CdHg5Se2Te4 (Cm)

The starting structure is that of HgTe (F-43m), with 1/6 of the Hg replaced by Cd and 1/3 of the Te replaced by Se in one ordered arrangement.

The geometry is from r2SCAN (our DFT code, 500 eV cutoff) under symmetry constraints. Values from the hybrid HSE06 (our DFT code) and PBEsol (our DFT code) follow a separate relaxation.

Computing times, on virtual CPUs of a shared AMD EPYC server
Method | k-points | One run
r2SCAN (our DFT code) | 6×6×6 | 3.7 min on 4 CPUs
PBEsol (our DFT code) | 6×6×6 | 3.4 min on 2 CPUs
r2SCAN+D3(BJ) (our DFT code) | 6×6×6 | 2.6 min on 2 CPUs
sX-LDA (VASP) | 3×3×3 | not given
HSE06 (our DFT code) | 4×4×4 | 2.4 min on 8 CPUs
One run is the wall time to compute the 12-atom cell from scratch, at fixed geometry with those k-points, plus any analysis of its bands, orbitals and charges, which differs between methods. Semilocal runs correct the energies, forces and stresses of HSE06 (our DFT code) for a coarse k-mesh, and a single run's time leaves them out.

The crystal is monoclinic (Cm). Its primitive cell in fractional coordinates:
a, b, c = 4.562, 7.886, 12.032 Å; α, β, γ = 77.2°, 100.93°, 106.81°
Se 0.1659 0.1168 0.2151
Se 0.8315 0.1252 0.5377
Cd 0.3354 0.0186 0.6523
Te 0.4978 0.6214 0.3743
Te 0.1701 0.6363 0.7039
Te 0.5005 0.1277 0.8734
Te 0.8348 0.6227 0.047
Hg 0.0076 0.0062 0.0089
Hg 0.6684 0.0032 0.3336
Hg 0.9945 0.4874 0.5016
Hg 0.6711 0.5087 0.8335
Hg 0.3223 0.4759 0.1688

Cd has 2 Se at 2.70 and 2 Te at 2.84 to 2.87 Å.

Formation energy (eV/atom): r2SCAN gives −0.277, HSE06 gives −0.345, PBEsol gives −0.205
Volume per atom (Å³): r2SCAN gives 33.37, HSE06 gives 33.29, PBEsol gives 32.46
Bulk modulus (GPa): PBEsol gives 44
Shear modulus (GPa): PBEsol gives 14
Debye temperature from elasticity (K): PBEsol gives 143
Highest TO phonon at Γ (cm⁻¹): r2SCAN gives 161, PBEsol gives 164

It has no band gap in r2SCAN. It has none in HSE06 either. The force field Stillinger-Weber disagrees on the highest TO phonon at Γ, giving 227 cm⁻¹.

At 0 K, r2SCAN finds no imaginary vibration at the zone centre.